Relaxed structures: Ba2BiTaO6

A uniaxial stress strained Ba2BiTaO6 along [1-100]. Positive strain is tensile. The atoms and the rest of the lattice relaxed, so that the only stress is the imposed one.

Ba2BiTaO6 (R-3), -2% uniaxial strain along [1-100], relaxed in PBE (VASP) (doubtful: the cells may differ in a second way, such as a distortion that only some of them made, so their differences needn't come from the stated change):
{"group": "P-1", "cell": {"a": 6.041, "b": 6.068, "c": 6.086, "alpha": 60.79, "beta": 60.47, "gamma": 61.17}, "sites": [["Ba", "2i", 0.2455, 0.2566, 0.252], ["Bi", "1a", 0, 0, 0], ["O", "2i", 0.2304, 0.6992, 0.3095], ["O", "2i", 0.24, 0.6788, 0.7794], ["O", "2i", 0.3411, 0.2014, 0.7162], ["Ta", "1h", 0.5, 0.5, 0.5]]}

Ba2BiTaO6 (R-3), -1% uniaxial strain along [1-100], relaxed in PBE (VASP) (doubtful: the cells may differ in a second way, such as a distortion that only some of them made, so their differences needn't come from the stated change):
{"group": "P-1", "cell": {"a": 6.077, "b": 6.083, "c": 6.119, "alpha": 90.37, "beta": 119.4, "gamma": 119.87}, "sites": [["Ba", "2i", 0.494, 0.2492, 0.7421], ["Bi", "1a", 0, 0, 0], ["O", "2i", 0.0076, 0.7727, 0.3134], ["O", "2i", 0.0681, 0.7261, 0.7986], ["O", "2i", 0.4595, 0.6932, 0.6902], ["Ta", "1g", 0, 0.5, 0.5]]}

Ba2BiTaO6 (R-3), +1% uniaxial strain along [1-100], relaxed in PBE (VASP) (doubtful: the cells may differ in a second way, such as a distortion that only some of them made, so their differences needn't come from the stated change):
{"group": "P-1", "cell": {"a": 6.064, "b": 6.073, "c": 6.124, "alpha": 90.3, "beta": 119.1, "gamma": 119.85}, "sites": [["Ba", "2i", 0.4945, 0.2493, 0.7412], ["Bi", "1a", 0, 0, 0], ["O", "2i", 0.0142, 0.7778, 0.3184], ["O", "2i", 0.0636, 0.7215, 0.798], ["O", "2i", 0.4596, 0.6914, 0.6931], ["Ta", "1g", 0, 0.5, 0.5]]}

Ba2BiTaO6 (R-3), +2% uniaxial strain along [1-100], relaxed in PBE (VASP) (doubtful: the cells may differ in a second way, such as a distortion that only some of them made, so their differences needn't come from the stated change):
{"group": "P-1", "cell": {"a": 6.049, "b": 6.056, "c": 6.14, "alpha": 118.72, "beta": 90.18, "gamma": 119.87}, "sites": [["Ba", "2i", 0.2479, 0.4947, 0.7402], ["Bi", "1a", 0, 0, 0], ["O", "2i", 0.221, 0.988, 0.6808], ["O", "2i", 0.2826, 0.9414, 0.2036], ["O", "2i", 0.304, 0.5408, 0.3081], ["Ta", "1f", 0.5, 0, 0.5]]}

Ba2BiTaO6 (R-3), +2% uniaxial strain along [1-100], other dimensions held, relaxed in PBE (VASP) (doubtful: the cells may differ in a second way, such as a distortion that only some of them made, so their differences needn't come from the stated change):
{"group": "P-1", "cell": {"a": 6.09, "b": 6.09, "c": 6.121, "alpha": 61.39, "beta": 61.39, "gamma": 60.55}, "sites": [["Ba", "2i", 0.251, 0.2474, 0.2578], ["Bi", "1a", 0, 0, 0], ["O", "2i", 0.2172, 0.7518, 0.3243], ["O", "2i", 0.2839, 0.6618, 0.7938], ["O", "2i", 0.3137, 0.228, 0.7025], ["Ta", "1h", 0.5, 0.5, 0.5]]}
